Relaxed structures: NaLi2AcP2

One point defect at a time was put into NaLi2AcP2: Li vacancy; Li-on-Na antisite; H interstitial. The perfect cell has 54 atoms. Its lattice was held, and the atoms relaxed.

NaLi2AcP2 (P-3m1), relaxed in r2SCAN+rVV10:
{"group": "P-3m1", "cell": {"a": 4.392, "c": 7.226}, "sites": [["Ac", "1b", 0, 0, 0.5], ["Li", "2d", "1/3", "2/3", 0.1433], ["Na", "1a", 0, 0, 0], ["P", "2d", "1/3", "2/3", 0.7608]]}

A neutral Li vacancy in NaLi2AcP2 (P-3m1), 54-atom cell, relaxed in r2SCAN:
{"group": "R3m", "cell": {"a": 13.22, "c": 21.755}, "sites": [["Ac", "9b", 0.2194, 0.1097, 0.9447], ["Ac", "9b", 0.2221, 0.111, 0.6122], ["Ac", "9b", 0.2221, 0.1111, 0.2777], ["Li", "3a", 0, 0, 0.3959], ["Li", "3a", 0, 0, 0.7307], ["Li", "9b", 0.0992, 0.5496, 0.4891], ["Li", "9b", 0.1053, 0.5526, 0.8291], ["Li", "9b", 0.111, 0.222, 0.4931], ["Li", "18c", 0.0028, 0.335, 0.7313], ["Na", "9b", 0.1845, 0.0922, 0.104], ["Na", "9b", 0.2209, 0.1105, 0.4439], ["Na", "9b", 0.2217, 0.1108, 0.7789], ["P", "3a", 0, 0, 0.1967], ["P", "3a", 0, 0, 0.5247], ["P", "3a", 0, 0, 0.8565], ["P", "9b", 0.1023, 0.5512, 0.6964], ["P", "9b", 0.1098, 0.5549, 0.3648], ["P", "9b", 0.1102, 0.5551, 0.0324], ["P", "18c", 0.0014, 0.3343, 0.1912]]}

A neutral Li vacancy in NaLi2AcP2 (P-3m1), 54-atom cell, relaxed in PBEsol:
{"group": "R3m", "cell": {"a": 13.1, "c": 21.526}, "sites": [["Ac", "9b", 0.2194, 0.1097, 0.6113], ["Ac", "9b", 0.222, 0.111, 0.2788], ["Ac", "9b", 0.2222, 0.4444, 0.611], ["Li", "3a", 0, 0, 0.0612], ["Li", "3a", 0, 0, 0.396], ["Li", "9b", 0.1001, 0.55, 0.1568], ["Li", "9b", 0.1057, 0.5528, 0.4971], ["Li", "9b", 0.111, 0.222, 0.1608], ["Li", "18c", 0.0027, 0.3349, 0.3968], ["Na", "9b", 0.1857, 0.0928, 0.7709], ["Na", "9b", 0.221, 0.1105, 0.1106], ["Na", "9b", 0.2218, 0.1109, 0.4454], ["P", "3a", 0, 0, 0.192], ["P", "3a", 0, 0, 0.5235], ["P", "3a", 0, 0, 0.8645], ["P", "9b", 0.1027, 0.5513, 0.3624], ["P", "9b", 0.1096, 0.5548, 0.0307], ["P", "9b", 0.1101, 0.555, 0.6982], ["P", "18c", 0.0012, 0.3343, 0.8585]]}

A neutral Li vacancy in NaLi2AcP2 (P-3m1), 54-atom cell, relaxed in r2SCAN+rVV10:
{"group": "R3m", "cell": {"a": 13.177, "c": 21.677}, "sites": [["Ac", "9b", 0.2195, 0.1097, 0.9448], ["Ac", "9b", 0.2221, 0.1111, 0.6122], ["Ac", "9b", 0.2221, 0.1111, 0.2777], ["Li", "3a", 0, 0, 0.396], ["Li", "3a", 0, 0, 0.7308], ["Li", "9b", 0.0998, 0.5499, 0.4892], ["Li", "9b", 0.1056, 0.5528, 0.8287], ["Li", "9b", 0.111, 0.2221, 0.4929], ["Li", "18c", 0.0027, 0.3349, 0.7314], ["Na", "9b", 0.1858, 0.0929, 0.1042], ["Na", "9b", 0.2209, 0.1105, 0.4439], ["Na", "9b", 0.2216, 0.1108, 0.7788], ["P", "3a", 0, 0, 0.1965], ["P", "3a", 0, 0, 0.5245], ["P", "3a", 0, 0, 0.8564], ["P", "9b", 0.1025, 0.5513, 0.6966], ["P", "9b", 0.1098, 0.5549, 0.3649], ["P", "9b", 0.1102, 0.5551, 0.0325], ["P", "18c", 0.0013, 0.3342, 0.1911]]}

A neutral Li-on-Na antisite in NaLi2AcP2 (P-3m1), 54-atom cell, relaxed in r2SCAN:
{"group": "R-3m", "cell": {"a": 13.22, "c": 21.755}, "sites": [["Ac", "3b", 0, 0, 0.5], ["Ac", "6c", 0, 0, 0.1658], ["Ac", "18g", 0, 0.3341, 0.5], ["Li", "3a", 0, 0, 0], ["Li", "18h", 0.1091, 0.2181, 0.9534], ["Li", "18h", 0.1108, 0.5554, 0.2856], ["Li", "18h", 0.1111, 0.5555, 0.952], ["Na", "6c", 0, 0, 0.3331], ["Na", "18f", 0, 0.3329, 0], ["P", "18h", 0.11, 0.22, 0.079], ["P", "18h", 0.1107, 0.5554, 0.4131], ["P", "18h", 0.1108, 0.5554, 0.08]]}

A neutral Li-on-Na antisite in NaLi2AcP2 (P-3m1), 54-atom cell, relaxed in PBEsol:
{"group": "R-3m", "cell": {"a": 13.1, "c": 21.526}, "sites": [["Ac", "3b", 0, 0, 0.5], ["Ac", "6c", 0, 0, 0.1657], ["Ac", "18g", 0, 0.3342, 0.5], ["Li", "3a", 0, 0, 0], ["Li", "18h", 0.1091, 0.2181, 0.9526], ["Li", "18h", 0.1107, 0.5553, 0.2844], ["Li", "18h", 0.1111, 0.2222, 0.2843], ["Na", "6c", 0, 0, 0.3332], ["Na", "18f", 0, 0.333, 0], ["P", "18h", 0.1099, 0.2198, 0.0797], ["P", "18h", 0.1107, 0.5553, 0.4137], ["P", "18h", 0.1108, 0.5554, 0.0809]]}

A neutral Li-on-Na antisite in NaLi2AcP2 (P-3m1), 54-atom cell, relaxed in r2SCAN+rVV10:
{"group": "R-3m", "cell": {"a": 13.177, "c": 21.677}, "sites": [["Ac", "3b", 0, 0, 0.5], ["Ac", "6c", 0, 0, 0.1659], ["Ac", "18g", 0, 0.3341, 0.5], ["Li", "3a", 0, 0, 0], ["Li", "18h", 0.1091, 0.2182, 0.9535], ["Li", "18h", 0.1108, 0.5554, 0.2857], ["Li", "18h", 0.1111, 0.5555, 0.9522], ["Na", "6c", 0, 0, 0.3331], ["Na", "18f", 0, 0.3329, 0], ["P", "18h", 0.11, 0.22, 0.0789], ["P", "18h", 0.1107, 0.5554, 0.4129], ["P", "18h", 0.1108, 0.5554, 0.0799]]}

A neutral H interstitial in NaLi2AcP2 (P-3m1), 54-atom cell, spin-polarized, relaxed in r2SCAN:
{"group": "R3m", "cell": {"a": 13.22, "c": 21.755}, "sites": [["Ac", "9b", 0.214, 0.107, 0.9438], ["Ac", "9b", 0.2217, 0.4434, 0.2765], ["Ac", "9b", 0.2222, 0.4444, 0.9438], ["H", "3a", 0, 0, 0.9661], ["Li", "3a", 0, 0, 0.0531], ["Li", "3a", 0, 0, 0.3952], ["Li", "3a", 0, 0, 0.7245], ["Li", "9b", 0.1092, 0.5546, 0.4895], ["Li", "9b", 0.1097, 0.5548, 0.1594], ["Li", "9b", 0.11, 0.555, 0.8251], ["Li", "18c", 0.0003, 0.3335, 0.0621], ["Na", "9b", 0.219, 0.1095, 0.1104], ["Na", "9b", 0.2207, 0.1104, 0.4438], ["Na", "9b", 0.222, 0.4439, 0.4427], ["P", "3a", 0, 0, 0.1905], ["P", "3a", 0, 0, 0.5236], ["P", "3a", 0, 0, 0.8476], ["P", "9b", 0.1049, 0.5524, 0.6989], ["P", "9b", 0.11, 0.555, 0.3631], ["P", "9b", 0.111, 0.5555, 0.0306], ["P", "18c", 0.0008, 0.3341, 0.5237]]}

A neutral H interstitial in NaLi2AcP2 (P-3m1), 54-atom cell, spin-polarized, relaxed in PBEsol:
{"group": "R3m", "cell": {"a": 13.1, "c": 21.526}, "sites": [["Ac", "9b", 0.2138, 0.1069, 0.6121], ["Ac", "9b", 0.2218, 0.4436, 0.9448], ["Ac", "9b", 0.2221, 0.4441, 0.612], ["H", "3a", 0, 0, 0.6353], ["Li", "3a", 0, 0, 0.0621], ["Li", "3a", 0, 0, 0.3924], ["Li", "3a", 0, 0, 0.7225], ["Li", "9b", 0.1097, 0.5548, 0.8289], ["Li", "9b", 0.1098, 0.5549, 0.1593], ["Li", "9b", 0.1101, 0.555, 0.4948], ["Li", "18c", 0, 0.3332, 0.0625], ["Na", "9b", 0.2198, 0.1099, 0.7787], ["Na", "9b", 0.2208, 0.1104, 0.1121], ["Na", "9b", 0.222, 0.4441, 0.111], ["P", "3a", 0, 0, 0.1926], ["P", "3a", 0, 0, 0.5171], ["P", "3a", 0, 0, 0.8596], ["P", "9b", 0.1054, 0.5527, 0.3665], ["P", "9b", 0.1099, 0.555, 0.0307], ["P", "9b", 0.1109, 0.5555, 0.6981], ["P", "18c", 0.0007, 0.334, 0.1927]]}

A neutral H interstitial in NaLi2AcP2 (P-3m1), 54-atom cell, spin-polarized, relaxed in r2SCAN+rVV10:
{"group": "R3m", "cell": {"a": 13.177, "c": 21.677}, "sites": [["Ac", "9b", 0.214, 0.107, 0.9438], ["Ac", "9b", 0.2217, 0.4434, 0.2764], ["Ac", "9b", 0.2222, 0.4444, 0.9437], ["H", "3a", 0, 0, 0.9664], ["Li", "3a", 0, 0, 0.0536], ["Li", "3a", 0, 0, 0.3953], ["Li", "3a", 0, 0, 0.7245], ["Li", "9b", 0.1093, 0.5546, 0.4895], ["Li", "9b", 0.1097, 0.5548, 0.1592], ["Li", "9b", 0.11, 0.555, 0.825], ["Li", "18c", 0.0003, 0.3335, 0.0622], ["Na", "9b", 0.2192, 0.1096, 0.1104], ["Na", "9b", 0.2207, 0.1104, 0.4438], ["Na", "9b", 0.222, 0.444, 0.4427], ["P", "3a", 0, 0, 0.1902], ["P", "3a", 0, 0, 0.5234], ["P", "3a", 0, 0, 0.8476], ["P", "9b", 0.1049, 0.5525, 0.699], ["P", "9b", 0.11, 0.555, 0.3632], ["P", "9b", 0.111, 0.5555, 0.0307], ["P", "18c", 0.0008, 0.3341, 0.5236]]}
